PbIr2S6 (P-31m)

PbIr2S6 was built from PbRu2O6 (P-31m) by replacing O by S, then replacing Ru by Ir.

How was it computed?
Our DFT code relaxed the cell in r2SCAN, with our DFT code's soft PAW datasets, plane waves to 500 eV, Gaussian smearing of 0.1 eV. A copy was also relaxed with the hybrid HSE06 (our DFT code) and PBEsol (our DFT code).

Computing times, on virtual CPUs of a shared AMD EPYC server
Method | k-points | One run
r2SCAN (our DFT code) | 5×5×7 | 37 s on 1 CPU
r2SCAN (VASP) | 5×5×7 | not given
PBEsol (our DFT code) | 5×5×7 | 27 s on 1 CPU
r2SCAN-L (VASP) | 5×5×7 | not given
r2SCAN (our DFT code, second run) | 5×5×7 | 27 s on 1 CPU
HSE06 (our DFT code) | 5×5×7 | 44 s on 4 CPUs
One run is the wall time to compute the 9-atom cell from scratch, at fixed geometry with those k-points, plus any analysis of its bands, orbitals and charges, which differs between methods.

The formation energy's elemental references include the S8 molecule. HSE06 tends to make a metal's bands too wide and its moments too large, so a GGA is often nearer to measurement. The density of states is a broadened average over interpolated bands, and can be 20% or more from the value at the Fermi level itself.

Where are the atoms?
The crystal is trigonal (P-31m). Its primitive cell in extended XYZ format, in Å:
9
Lattice="6.3048 0 0 -3.1524 5.4601 0 0 0 5.421" pbc="T T T"
S 2.447 0 1.407
S 3.858 0 4.014
S -1.223 2.119 1.407
S -1.929 3.341 4.014
S 1.929 3.341 1.407
S 1.223 2.119 4.014
Ir 0 3.64 2.71
Ir 3.152 1.82 2.71
Pb 0 0 0

What does the calculation predict?
Property | Method and value
Formation energy (eV/atom) | r2SCAN gives −0.304, HSE06 gives −0.190, PBEsol gives −0.269
Volume per atom (Å³) | r2SCAN gives 20.74, HSE06 gives 20.11, PBEsol gives 20.06
Bulk modulus (GPa) | PBEsol gives 78
Density of states at E_F (states/eV per atom) | r2SCAN gives 1.00, HSE06 gives 0.73, PBEsol gives 0.93

It has no band gap in r2SCAN, and the states at the Fermi level are mainly S p and Ir d. It has none in HSE06 either. The machine-learned potential SevenNet-l3i5 disagrees on the bulk modulus, giving 54 GPa.

What is known of its stability?
At 0 K, PBEsol finds no imaginary vibration at the zone centre, though the machine-learned potential SevenNet-l3i5 finds it unstable, with imaginary vibration in a supercell of 72 atoms (down to 27i cm⁻¹).